Relaxed structures: Co4Al3Fe

One point defect at a time was put into Co4Al3Fe: Co-on-Al antisite; Co vacancy. The perfect cell has 32 atoms. Its lattice was held, and the atoms relaxed.

A neutral Co-on-Al antisite in Co4Al3Fe (Im-3m), 32-atom cell, spin-polarized, relaxed in PBE:
{"group": "I4/mmm", "cell": {"a": 8.059, "c": 11.398}, "sites": [["Al", "2b", 0, 0, 0.5], ["Al", "4d", 0, 0.5, 0.25], ["Al", "8f", 0.25, 0.25, 0.25], ["Al", "8h", 0.2497, 0.2497, 0], ["Co", "2a", 0, 0, 0], ["Co", "16n", 0, 0.2471, 0.1236], ["Co", "16n", 0, 0.25, 0.3748], ["Fe", "4c", 0, 0.5, 0], ["Fe", "4e", 0, 0, 0.2512]]}

A neutral Co vacancy in Co4Al3Fe (Im-3m), 32-atom cell, spin-polarized, relaxed in PBE:
{"group": "R-3m", "cell": {"a": 8.059, "c": 19.741}, "sites": [["Al", "18h", 0.0013, 0.5006, 0.8752], ["Al", "18h", 0.0103, 0.5052, 0.6257], ["Co", "3b", 0, 0, 0.5], ["Co", "6c", 0, 0, 0.2501], ["Co", "9d", 0, 0.5, 0.5], ["Co", "9e", 0, 0.5, 0], ["Co", "18h", 0.0036, 0.5018, 0.2487], ["Fe", "6c", 0, 0, 0.1217], ["Fe", "6c", 0, 0, 0.375]]}
